Relaxed structures: Ca3WO6

Biaxial strain was applied to Ca3WO6 in the (0001) plane. Positive strain is tensile. Indices refer to the conventional cell of the ordered crystal (R-3). The atoms and the rest of the lattice relaxed, so that the only stress is the imposed one.

Ca3WO6 (R-3), relaxed in r2SCAN (VASP):
{"group": "R-3", "cell": {"a": 9.389, "c": 11.001}, "sites": [["Ca", "18f", 0.0415, 0.2698, 0.7056], ["O", "18f", 0.0262, 0.1774, 0.396], ["O", "18f", 0.0273, 0.1852, 0.9038], ["W", "3a", 0, 0, 0], ["W", "3b", 0, 0, 0.5]]}

Ca3WO6 (R-3), -2% biaxial strain in the (0001) plane, relaxed in r2SCAN (VASP):
{"group": "R-3", "cell": {"a": 9.202, "c": 11.236}, "sites": [["Ca", "18f", 0.0421, 0.267, 0.7087], ["O", "18f", 0.0227, 0.1858, 0.905], ["O", "18f", 0.0277, 0.1795, 0.3969], ["W", "3a", 0, 0, 0], ["W", "3b", 0, 0, 0.5]]}

Ca3WO6 (R-3), -2% biaxial strain in the (0001) plane, relaxed in PBEsol (Quantum ESPRESSO):
{"group": "R-3", "cell": {"a": 9.132, "c": 11.163}, "sites": [["Ca", "18f", 0.0426, 0.2669, 0.7084], ["O", "18f", 0.0232, 0.1872, 0.9045], ["O", "18f", 0.028, 0.1807, 0.3963], ["W", "3a", 0, 0, 0], ["W", "3b", 0, 0, 0.5]]}

Ca3WO6 (R-3), -1% biaxial strain in the (0001) plane, relaxed in r2SCAN (VASP):
{"group": "R-3", "cell": {"a": 9.296, "c": 11.119}, "sites": [["Ca", "18f", 0.0418, 0.2685, 0.7071], ["O", "18f", 0.025, 0.1855, 0.9044], ["O", "18f", 0.0269, 0.1784, 0.3964], ["W", "3a", 0, 0, 0], ["W", "3b", 0, 0, 0.5]]}

Ca3WO6 (R-3), -1% biaxial strain in the (0001) plane, relaxed in PBEsol (Quantum ESPRESSO):
{"group": "R-3", "cell": {"a": 9.225, "c": 11.047}, "sites": [["Ca", "18f", 0.0423, 0.2684, 0.7069], ["O", "18f", 0.0256, 0.187, 0.904], ["O", "18f", 0.0272, 0.1796, 0.3958], ["W", "3a", 0, 0, 0], ["W", "3b", 0, 0, 0.5]]}

Ca3WO6 (R-3), +1% biaxial strain in the (0001) plane, relaxed in r2SCAN (VASP):
{"group": "R-3", "cell": {"a": 9.484, "c": 10.883}, "sites": [["Ca", "18f", 0.0414, 0.271, 0.704], ["O", "18f", 0.0256, 0.1765, 0.3955], ["O", "18f", 0.0292, 0.1849, 0.9033], ["W", "3a", 0, 0, 0], ["W", "3b", 0, 0, 0.5]]}

Ca3WO6 (R-3), +1% biaxial strain in the (0001) plane, relaxed in PBEsol (Quantum ESPRESSO):
{"group": "R-3", "cell": {"a": 9.412, "c": 10.811}, "sites": [["Ca", "18f", 0.0419, 0.271, 0.7038], ["O", "18f", 0.0259, 0.1776, 0.3948], ["O", "18f", 0.0296, 0.1863, 0.9028], ["W", "3a", 0, 0, 0], ["W", "3b", 0, 0, 0.5]]}

Ca3WO6 (R-3), +2% biaxial strain in the (0001) plane, relaxed in r2SCAN (VASP):
{"group": "R-3", "cell": {"a": 9.577, "c": 10.765}, "sites": [["Ca", "18f", 0.0414, 0.2722, 0.7023], ["O", "18f", 0.025, 0.1756, 0.3951], ["O", "18f", 0.031, 0.1845, 0.9026], ["W", "3a", 0, 0, 0], ["W", "3b", 0, 0, 0.5]]}

Ca3WO6 (R-3), +2% biaxial strain in the (0001) plane, relaxed in PBEsol (Quantum ESPRESSO):
{"group": "R-3", "cell": {"a": 9.505, "c": 10.693}, "sites": [["Ca", "18f", 0.0419, 0.2722, 0.7021], ["O", "18f", 0.0253, 0.1767, 0.3944], ["O", "18f", 0.0314, 0.1858, 0.9022], ["W", "3a", 0, 0, 0], ["W", "3b", 0, 0, 0.5]]}

Ca3WO6 (R-3), +2% biaxial strain in the (0001) plane, other dimensions held, relaxed in r2SCAN (VASP):
{"group": "R-3", "cell": {"a": 9.577, "c": 11.002}, "sites": [["Ca", "18f", 0.0411, 0.2704, 0.7046], ["O", "18f", 0.0253, 0.1753, 0.3962], ["O", "18f", 0.031, 0.1845, 0.904], ["W", "3a", 0, 0, 0], ["W", "3b", 0, 0, 0.5]]}

Ca3WO6 (R-3), +2% biaxial strain in the (0001) plane, other dimensions held, relaxed in PBEsol (Quantum ESPRESSO):
{"group": "R-3", "cell": {"a": 9.505, "c": 10.929}, "sites": [["Ca", "18f", 0.0417, 0.2704, 0.7044], ["O", "18f", 0.0255, 0.1764, 0.3955], ["O", "18f", 0.0315, 0.1859, 0.9035], ["W", "3a", 0, 0, 0], ["W", "3b", 0, 0, 0.5]]}
